Trigonal Co2PBr from first principles

Co2PBr was built from Mn2PI (P3m1; itself made from ZnSe by substitution) by replacing I by Br, then replacing Mn by Co.

How was it computed?
Structure relaxed by rev-vdW-DF2 in the program VASP.

Computing times, on virtual CPUs of a shared server
Method | k-points | One run
rev-vdW-DF2 (VASP) | 10×10×5 | 1.9 min on 4 CPUs
One run is the wall time to compute the 4-atom cell from scratch, at fixed geometry with those k-points, plus any analysis of its bands, orbitals and charges, which differs between methods.

A machine-learned potential finds that this structure, once disturbed, distorts and gains at least 40 meV per atom. The density of states is a broadened average over interpolated bands, and can be 20% or more from the value at the Fermi level itself. The orbitals' densities at the program's own Fermi level add up to more than the rev-vdW-DF2 density of states. Two such values in three are over 10% too low, and some by half. The Fermi velocity is from interpolated bands, which at times puts it 10 to 20% too low. Bulk Co2PBr was computed with one antiparallel order, which can lower its symmetry. At its relaxed geometry under rev-vdW-DF2, the parallel order ends within 15 meV per magnetic atom, so the true order is left open.

Where are the atoms?
The crystal is trigonal (P3m1). Its primitive cell in extended XYZ format, in Å:
4
Lattice="3.4992 0 0 -1.7496 3.0304 0 0 0 6.8165" pbc="T T T"
P 0 2.02 2.894
Co 0 2.02 0.68
Co 1.75 1.01 2.216
Br 1.75 1.01 6.139

What does the calculation predict?
Method | Spin moment per atom (μB) | Volume per atom (Å³) | Density of states at E_F (states/eV per atom) | Mean Fermi velocity (10⁵ m/s)
rev-vdW-DF2 | 0.34 | 18.07 | 0.50 | 2.5

It has no band gap in rev-vdW-DF2, and the states at the Fermi level are mainly Co d.